Computed properties of Zn2TaNb3N8 (R-3m)

This crystal was derived from ZnTa2N4 (Fd-3m) by replacing 75% of the Ta by Nb in an ordered pattern.

Method
PBEsol: plane-wave DFT (VASP), gave the structure
MACE-MPA-0: machine-learned potential, relaxed for itself
r2SCAN: meta-GGA DFT (GPAW), relaxed for itself

Computing times, on virtual CPUs of a shared Intel Xeon server
Method | k-points | One run
PBEsol (VASP) | 5×5×5 | not given
r2SCAN (GPAW) | 5×5×5 | 19 min on 8 CPUs
mBEEF (VASP) | 5×5×5 | not given
HSE06 (Quantum ESPRESSO) | 3×3×3 | not given
MACE-MPA-0 | n/a | 1 s on 1 CPU
PBEsol+DMFT (w2dynamics) | 6×6×6 | not given
One run is the wall time to compute the 14-atom cell from scratch, at fixed geometry with those k-points, plus any analysis of its bands, orbitals and charges, which differs between methods. DMFT's k-points and times are for primitive cells, which can have fewer atoms, and one run covers its bands and all the iterations of its loop.

A machine-learned potential finds that this structure, once disturbed, distorts and gains at least 17 meV per atom.

Properties
Method | Band gap (eV) | Formation energy (eV/atom) | Volume per atom (Å³) | Bulk modulus (GPa)
PBEsol | 0.00 | −0.827 | 11.71 | 216
MACE-MPA-0 | n/a | −0.685 | 12.10 | 188
r2SCAN | 0.28 | −0.889 | 11.83 | n/a

It has no band gap in PBEsol. Local-orbital LDA in the program SIESTA disagrees on the formation energy, giving −1.287 eV/atom. Dynamical mean-field theory (PBEsol+DMFT in w2dynamics; U = 3.1 eV and J = 0.48 eV on Nb d; a static U of 6 eV on N p) describes the paramagnet at 600 K. Such results depend on U and J, and a gap is typically 0.6 eV off. The paramagnet is an insulator, whose gap is set by a wide band with few states. It has a gap of about 0.7 eV and no large unscreened d moment.

Stability
At 0 K, PBEsol finds it unstable, with imaginary vibration at the zone centre (down to 210i cm⁻¹).

Structure
The crystal is trigonal (R-3m). Its primitive cell in extended XYZ format, in Å:
14
Lattice="-0.0011 4.345 4.345 4.344 0 4.344 4.344 4.344 0" pbc="T T T"
N 7.692 7.691 7.691
N 3.166 3.17 3.17
N 3.167 5.521 5.521
N 7.691 5.34 5.34
N 5.341 5.34 7.691
N 5.518 5.522 3.17
N 5.518 3.17 5.522
N 5.341 7.691 5.34
Zn 6.514 6.517 6.517
Zn 4.344 4.344 4.344
Nb 1.086 1.086 1.086
Nb 3.258 3.258 1.086
Nb 3.258 1.086 3.258
Ta 1.085 3.259 3.259

Ta has 6 N at 2.08 Å; Nb has 6 N at 2.09 Å; Zn has 4 N at 2.04 Å.